Tetragonal ZrNb2Si2 from first principles

ZrNb2Si2 was built from ZrTa2Si2 (P4/mbm) by replacing Ta by Nb.

Method
r2SCAN: meta-GGA DFT, gave the structure
HSE06: hybrid DFT, relaxed for itself
PBEsol: plane-wave DFT, relaxed for itself

Computing times, on virtual CPUs of a shared AMD EPYC server
Method | k-points | One run
r2SCAN | 5×5×9 | 29 s on 1 CPU
PBEsol | 5×5×9 | 20 s on 1 CPU
r2SCAN+SOC | 5×5×9 | 2.6 min on 6 CPUs
HSE06 | 5×5×9 | 40 s on 6 CPUs
One run is the wall time to compute the 10-atom cell from scratch, at fixed geometry with those k-points, plus any analysis of its bands, orbitals and charges, which differs between methods.

The resistivity is only the part that phonons cause in a perfect, ordered crystal, by the Boltzmann equation with harmonic phonons and no thermal expansion. In tests, half of 74 compounds measured 1.1 to 2 times r2SCAN's value, or 1.2 to 2.1 times PBEsol's, in part from their defects. A quarter measured more, carbides often several times as much, and a few about a third less than was computed. The mean over directions is the inverse of the mean conductivity, and is near a polycrystal's value. HSE06 tends to make a metal's bands too wide and its moments too large, so a GGA is often nearer to measurement.

Properties
Method | Formation energy (eV/atom) | Volume per atom (Å³) | Resistivity from phonons at 300 K (mean over directions), in μΩ cm | Bulk modulus (GPa)
r2SCAN | −0.792 | 16.67 | 26.3 | n/a
HSE06 | −0.864 | 16.48 | n/a | 189
PBEsol | −0.805 | 16.34 | 25.9 | 183

It has no band gap in r2SCAN, and the states at the Fermi level are mainly Nb d and Zr d. It has none in HSE06 either.

Stability
At 0 K, r2SCAN finds no imaginary vibration in a supercell of 160 atoms.

Structure
The crystal is tetragonal (P4/mbm). Its primitive cell in fractional coordinates:
a, b, c = 6.904, 6.904, 3.498 Å; α, β, γ = 90°, 90°, 90°
Si 0.3759 0.8759 0
Si 0.6241 0.1241 0
Si 0.1241 0.3759 0
Si 0.8759 0.6241 0
Zr 0 0 0
Zr 0.5 0.5 0
Nb 0.1708 0.6708 0.5
Nb 0.8292 0.3292 0.5
Nb 0.3292 0.1708 0.5
Nb 0.6708 0.8292 0.5